Relaxed structures: CsMnI3

Biaxial strain was applied to CsMnI3 in the (0001) plane. Positive strain is tensile. The atoms and the rest of the lattice relaxed, so that the only stress is the imposed one.

CsMnI3 (P63/mmc), +1% biaxial strain in the (0001) plane, spin-polarized, relaxed in r2SCAN (VASP):
{"group": "P6_3/mmc", "cell": {"a": 8.368, "c": 6.926}, "sites": [["Cs", "2c", "1/3", "2/3", 0.25], ["I", "6h", 0.1616, 0.3231, 0.75], ["Mn", "2a", 0, 0, 0]]}

CsMnI3 (P63/mmc), +1% biaxial strain in the (0001) plane, spin-polarized, relaxed in PBE (GPAW):
{"group": "P6_3/mmc", "cell": {"a": 8.457, "c": 6.945}, "sites": [["Cs", "2c", "1/3", "2/3", 0.25], ["I", "6h", 0.1595, 0.3189, 0.75], ["Mn", "2a", 0, 0, 0]]}

CsMnI3 (P63/mmc), +2% biaxial strain in the (0001) plane, spin-polarized, relaxed in r2SCAN (VASP):
{"group": "P6_3/mmc", "cell": {"a": 8.451, "c": 6.909}, "sites": [["Cs", "2c", "1/3", "2/3", 0.25], ["I", "6h", 0.1605, 0.3209, 0.75], ["Mn", "2a", 0, 0, 0]]}

CsMnI3 (P63/mmc), +2% biaxial strain in the (0001) plane, spin-polarized, relaxed in PBE (GPAW):
{"group": "P6_3/mmc", "cell": {"a": 8.54, "c": 6.928}, "sites": [["Cs", "2c", "1/3", "2/3", 0.25], ["I", "6h", 0.1583, 0.3166, 0.75], ["Mn", "2a", 0, 0, 0]]}

CsMnI3 (P63/mmc), +3% biaxial strain in the (0001) plane, spin-polarized, relaxed in r2SCAN (VASP):
{"group": "P6_3/mmc", "cell": {"a": 8.534, "c": 6.894}, "sites": [["Cs", "2c", "1/3", "2/3", 0.25], ["I", "6h", 0.1593, 0.3186, 0.75], ["Mn", "2a", 0, 0, 0]]}

CsMnI3 (P63/mmc), +3% biaxial strain in the (0001) plane, spin-polarized, relaxed in PBE (GPAW):
{"group": "P6_3/mmc", "cell": {"a": 8.624, "c": 6.911}, "sites": [["Cs", "2c", "1/3", "2/3", 0.25], ["I", "6h", 0.1571, 0.3143, 0.75], ["Mn", "2a", 0, 0, 0]]}

CsMnI3 (P63/mmc), +3% biaxial strain in the (0001) plane, other dimensions held, spin-polarized, relaxed in r2SCAN (VASP):
{"group": "P6_3/mmc", "cell": {"a": 8.534, "c": 6.947}, "sites": [["Cs", "2c", "1/3", "2/3", 0.25], ["I", "6h", 0.159, 0.3179, 0.75], ["Mn", "2a", 0, 0, 0]]}

CsMnI3 (P63/mmc), +3% biaxial strain in the (0001) plane, other dimensions held, spin-polarized, relaxed in PBE (GPAW):
{"group": "P6_3/mmc", "cell": {"a": 8.624, "c": 6.965}, "sites": [["Cs", "2c", "1/3", "2/3", 0.25], ["I", "6h", 0.1567, 0.3135, 0.75], ["Mn", "2a", 0, 0, 0]]}
